Relaxed structures: TiNbAl6

The amount of Zn in TiNbAl6 was varied, by putting it in place of one Al atom (next to 8 Al, 1 Nb and 3 Ti) in cells of 24, 16 and 8 atoms. In each cell the atoms and the lattice relaxed.

Zn substituting for Al (next to 8 Al, 1 Nb and 3 Ti) in TiNbAl6 (C2/m), 5.56% Zn, relaxed in PBEsol (VASP):
24
Lattice="-1.9074 -5.7047 -4.2976 -1.9074 5.7047 -4.2976 7.6174 0 -0.0022" pbc="T T T"
Ti 0.008 0 -8.585
Nb 3.786 0 -8.58
Al -0.009 -1.896 -6.458
Al -0.009 1.896 -6.458
Al 3.806 -1.919 -6.446
Al -1.918 0 -6.443
Al 1.912 0 -6.43
Al 3.806 1.919 -6.446
Al 0.011 -3.823 -4.336
Al 3.79 -3.8 -4.29
Nb -1.904 -1.897 -4.298
Ti 1.897 -1.922 -4.312
Al 0.034 0 -4.28
Al 3.768 0 -4.26
Nb -1.904 1.897 -4.298
Ti 1.897 1.922 -4.312
Al 0.011 3.823 -4.336
Al 3.79 3.8 -4.29
Al 0.026 -1.879 -2.155
Zn 1.9 0 -2.163
Al 0.026 1.879 -2.155
Al 3.785 -1.876 -2.145
Al 5.715 0 -2.144
Al 3.785 1.876 -2.145

Zn substituting for Al (next to 8 Al, 1 Nb and 3 Ti) in TiNbAl6 (C2/m), 8.33% Zn, relaxed in PBEsol (VASP):
16
Lattice="1.9038 -1.8982 4.3004 -5.7062 1.8984 4.3057 -1.9041 -5.6955 -4.3007" pbc="T T T"
Al -1.879 -3.799 -2.146
Al -1.936 -5.696 0.04
Ti -3.791 -3.784 0.001
Al -1.919 -1.898 0.011
Nb -0.017 -0.001 0.016
Zn -3.806 -5.694 2.138
Al -3.811 -1.898 2.141
Al -5.686 -3.83 2.154
Al -1.915 -3.824 2.159
Al -0.015 -1.895 2.157
Al -1.923 0.027 2.165
Al -3.791 -3.817 4.269
Nb -5.7 -1.898 4.306
Ti -1.91 -1.913 4.291
Al -3.774 0.018 4.289
Al -3.778 -1.864 6.45

Zn substituting for Al (next to 8 Al, 1 Nb and 3 Ti) in TiNbAl6 (C2/m), 16.7% Zn, relaxed in PBEsol (VASP):
8
Lattice="0 -3.7762 0 1.8984 1.8881 4.3094 -5.6972 1.8881 4.3179" pbc="T T T"
Nb -0.01 0 0.014
Al 0.009 -1.888 2.162
Al -1.931 0 2.171
Ti -1.895 -1.888 4.299
Al -3.777 0 4.279
Al -0.029 0 4.355
Zn -1.907 0 6.447
Al -3.755 1.888 6.469
